Relaxed structures: Y3Al2

A uniaxial stress strained Y3Al2 along [001]. Positive strain is tensile. The atoms and the rest of the lattice relaxed, so that the only stress is the imposed one.

Y3Al2 (P42/mnm), relaxed in r2SCAN (GPAW):
{"group": "P4_2/mnm", "cell": {"a": 8.236, "c": 7.673}, "sites": [["Al", "8j", 0.1181, 0.8819, 0.3009], ["Y", "4d", 0, 0.5, 0.25], ["Y", "4f", 0.1537, 0.1537, 0], ["Y", "4g", 0.2001, 0.2001, 0.5]]}

Y3Al2 (P42/mnm), relaxed in LDA (CP2K):
{"group": "P4_2/mnm", "cell": {"a": 8.064, "c": 7.444}, "sites": [["Al", "8j", 0.1193, 0.8807, 0.3044], ["Y", "4d", 0, 0.5, 0.25], ["Y", "4f", 0.1504, 0.1504, 0], ["Y", "4g", 0.2012, 0.2012, 0.5]]}

Y3Al2 (P42/mnm), -1.2% uniaxial strain along [001], relaxed in PBE (VASP):
{"group": "P4_2/mnm", "cell": {"a": 8.272, "c": 7.539}, "sites": [["Al", "8j", 0.1188, 0.8812, 0.303], ["Y", "4d", 0, 0.5, 0.25], ["Y", "4f", 0.1521, 0.1521, 0], ["Y", "4g", 0.2007, 0.2007, 0.5]]}

Y3Al2 (P42/mnm), -1.2% uniaxial strain along [001], relaxed in LDA (CP2K):
{"group": "P4_2/mnm", "cell": {"a": 8.091, "c": 7.354}, "sites": [["Al", "8j", 0.1193, 0.8807, 0.3043], ["Y", "4d", 0, 0.5, 0.25], ["Y", "4f", 0.1506, 0.1506, 0], ["Y", "4g", 0.2008, 0.2008, 0.5]]}

Y3Al2 (P42/mnm), +1.2% uniaxial strain along [001], relaxed in PBE (VASP):
{"group": "P4_2/mnm", "cell": {"a": 8.217, "c": 7.722}, "sites": [["Al", "8j", 0.1188, 0.8812, 0.3018], ["Y", "4d", 0, 0.5, 0.25], ["Y", "4f", 0.1522, 0.1522, 0], ["Y", "4g", 0.2006, 0.2006, 0.5]]}

Y3Al2 (P42/mnm), +1.2% uniaxial strain along [001], relaxed in LDA (CP2K):
{"group": "P4_2/mnm", "cell": {"a": 8.038, "c": 7.533}, "sites": [["Al", "8j", 0.1192, 0.8808, 0.304], ["Y", "4d", 0, 0.5, 0.25], ["Y", "4f", 0.1503, 0.1503, 0], ["Y", "4g", 0.2013, 0.2013, 0.5]]}

Y3Al2 (P42/mnm), +2.4% uniaxial strain along [001], relaxed in PBE (VASP):
{"group": "P4_2/mnm", "cell": {"a": 8.19, "c": 7.814}, "sites": [["Al", "8j", 0.1188, 0.8812, 0.3001], ["Y", "4d", 0, 0.5, 0.25], ["Y", "4f", 0.1526, 0.1526, 0], ["Y", "4g", 0.2, 0.2, 0.5]]}

Y3Al2 (P42/mnm), +2.4% uniaxial strain along [001], relaxed in r2SCAN (GPAW):
{"group": "P4_2/mnm", "cell": {"a": 8.183, "c": 7.858}, "sites": [["Al", "8j", 0.1181, 0.8819, 0.2965], ["Y", "4d", 0, 0.5, 0.25], ["Y", "4f", 0.1549, 0.1549, 0], ["Y", "4g", 0.1986, 0.1986, 0.5]]}

Y3Al2 (P42/mnm), +2.4% uniaxial strain along [001], relaxed in LDA (CP2K):
{"group": "P4_2/mnm", "cell": {"a": 8.012, "c": 7.622}, "sites": [["Al", "8j", 0.1192, 0.8808, 0.3031], ["Y", "4d", 0, 0.5, 0.25], ["Y", "4f", 0.1505, 0.1505, 0], ["Y", "4g", 0.2011, 0.2011, 0.5]]}

Y3Al2 (P42/mnm), +2.4% uniaxial strain along [001], other dimensions held, relaxed in PBE (VASP):
{"group": "P4_2/mnm", "cell": {"a": 8.244, "c": 7.814}, "sites": [["Al", "8j", 0.1186, 0.8814, 0.2999], ["Y", "4d", 0, 0.5, 0.25], ["Y", "4f", 0.153, 0.153, 0], ["Y", "4g", 0.1998, 0.1998, 0.5]]}

Y3Al2 (P42/mnm), +2.4% uniaxial strain along [001], other dimensions held, relaxed in LDA (CP2K):
{"group": "P4_2/mnm", "cell": {"a": 8.064, "c": 7.622}, "sites": [["Al", "8j", 0.119, 0.881, 0.3027], ["Y", "4d", 0, 0.5, 0.25], ["Y", "4f", 0.151, 0.151, 0], ["Y", "4g", 0.2008, 0.2008, 0.5]]}
